Relaxed structures: Ta7Fe6

In Ta7Fe6, every Ta atom was replaced by V or Nb. Each began in the structure of Ta7Fe6, and the atoms and the lattice relaxed within its symmetry.

V7Fe6 (R-3m), held on the lattice of Ta7Fe6, spin-polarized, relaxed in PBEsol (VASP) (doubtful):
{"group": "R-3m", "cell": {"a": 4.891, "c": 26.612}, "sites": [["Fe", "18h", 0.0056, 0.5028, 0.4108], ["V", "3a", 0, 0, 0], ["V", "6c", 0, 0, 0.1669], ["V", "6c", 0, 0, 0.3503], ["V", "6c", 0, 0, 0.4528]]}
